Relaxed structures: ScIn3N4

In ScIn3N4, one Sc atom in 4 was replaced by Zr or Hg. All runs used one cell of 32 atoms, in which the atoms and the lattice relaxed.

ScIn3N4 (Pm-3m), relaxed in PBEsol (GPAW):
{"group": "Pm-3m", "cell": {"a": 4.604}, "sites": [["In", "3c", 0, 0.5, 0.5], ["N", "1b", 0.5, 0.5, 0.5], ["N", "3d", 0, 0, 0.5], ["Sc", "1a", 0, 0, 0]]}

Zr substituting for Sc in ScIn3N4 (Pm-3m), 1 in 4, relaxed in PBEsol (GPAW):
{"group": "Im-3m", "cell": {"a": 9.253}, "sites": [["In", "24h", 0, 0.2513, 0.2513], ["N", "8c", 0.25, 0.25, 0.25], ["N", "12d", 0, 0.25, 0.5], ["N", "12e", 0, 0, 0.2466], ["Sc", "6b", 0, 0, 0.5], ["Zr", "2a", 0, 0, 0]]}

Hg substituting for Sc in ScIn3N4 (Pm-3m), 1 in 4, spin-polarized, relaxed in PBEsol (GPAW):
{"group": "Im-3m", "cell": {"a": 9.25}, "sites": [["Hg", "2a", 0, 0, 0], ["In", "24h", 0, 0.251, 0.251], ["N", "8c", 0.25, 0.25, 0.25], ["N", "12d", 0, 0.25, 0.5], ["N", "12e", 0, 0, 0.2618], ["Sc", "6b", 0, 0, 0.5]]}
